Relaxed structures: Nb3W5

One point defect at a time was put into Nb3W5: Nb vacancy; H interstitial. The perfect cell has 32 atoms. Its lattice was held, and the atoms relaxed.

A neutral Nb vacancy in Nb3W5 (Im-3m), 32-atom cell, relaxed in r2SCAN:
{"group": "I4/mmm", "cell": {"a": 9.082, "c": 12.844}, "sites": [["Nb", "2a", 0, 0, 0], ["Nb", "4d", 0, 0.5, 0.25], ["Nb", "8f", 0.25, 0.25, 0.25], ["Nb", "8h", 0.2494, 0.2494, 0.5], ["W", "4c", 0, 0.5, 0], ["W", "4e", 0, 0, 0.2509], ["W", "16n", 0, 0.2446, 0.3771], ["W", "16n", 0, 0.2516, 0.1255]]}

A neutral Nb vacancy in Nb3W5 (Im-3m), 32-atom cell, relaxed in PBEsol:
{"group": "I4/mmm", "cell": {"a": 9.026, "c": 12.765}, "sites": [["Nb", "2a", 0, 0, 0], ["Nb", "4d", 0, 0.5, 0.25], ["Nb", "8f", 0.25, 0.25, 0.25], ["Nb", "8h", 0.2492, 0.2492, 0.5], ["W", "4c", 0, 0.5, 0], ["W", "4e", 0, 0, 0.2509], ["W", "16n", 0, 0.2453, 0.3768], ["W", "16n", 0, 0.2515, 0.1254]]}

A neutral H interstitial in Nb3W5 (Im-3m), 32-atom cell, relaxed in r2SCAN:
33
Lattice="6.4218 -6.4218 0 6.4218 0 -6.4218 0 6.4218 6.4218" pbc="T T T"
W 11.18 -4.815 -4.834
W 8.027 -1.606 -4.812
H 6.422 1.613 -4.118
Nb 6.422 -3.215 -3.206
W 9.628 -3.209 -3.208
Nb 6.422 -0.038 -3.181
W 8.028 -4.817 -1.603
W 4.814 -1.613 -1.599
W 8.03 -1.613 -1.599
W 11.236 -1.599 -1.598
W 4.814 1.604 -1.598
W 8.029 1.604 -1.598
Nb 6.422 -3.206 -0.001
Nb 3.219 -0.005 -0.003
W 6.422 -0.001 0.007
Nb 9.625 -0.005 -0.003
Nb 3.219 3.214 -0.003
Nb 6.422 3.21 0.008
Nb 9.625 3.214 -0.003
W 6.422 6.412 -0.007
W 4.817 -1.605 1.609
W 8.027 -1.605 1.609
W 1.663 1.607 1.588
W 4.819 1.605 1.605
W 8.025 1.605 1.605
W 4.816 4.816 1.61
Nb 6.422 -3.17 3.243
Nb 3.215 -0.001 3.213
Nb 6.422 0.005 3.215
W 3.215 3.213 3.214
Nb 3.207 6.42 3.213
W 4.816 1.605 4.819
W 1.607 4.823 4.824

A neutral H interstitial in Nb3W5 (Im-3m), 32-atom cell, relaxed in PBEsol:
33
Lattice="6.3826 -6.3826 0 6.3826 0 -6.3826 0 6.3826 6.3826" pbc="T T T"
W 11.108 -4.786 -4.806
W 7.978 -1.596 -4.783
H 6.383 1.602 -4.086
Nb 6.383 -3.195 -3.186
W 9.569 -3.189 -3.189
Nb 6.383 -0.04 -3.161
W 7.979 -4.787 -1.594
W 4.784 -1.604 -1.588
W 7.982 -1.604 -1.588
W 11.167 -1.589 -1.588
W 4.785 1.595 -1.589
W 7.98 1.595 -1.589
Nb 6.383 -3.188 0
Nb 3.2 -0.005 -0.004
W 6.383 -0.001 0.007
Nb 9.565 -0.005 -0.004
Nb 3.2 3.195 -0.004
Nb 6.383 3.191 0.007
W 6.383 6.374 -0.006
W 4.787 -1.595 1.599
W 7.978 -1.595 1.599
W 1.657 1.597 1.576
W 4.79 1.595 1.595
W 7.975 1.595 1.595
W 4.787 4.786 1.6
Nb 6.383 -3.148 3.223
Nb 3.196 -0.002 3.193
Nb 6.383 0.004 3.196
W 3.196 3.194 3.194
Nb 3.187 6.381 3.193
W 4.786 1.596 4.789
W 1.598 4.794 4.795
Nb 3.183 3.195 6.379
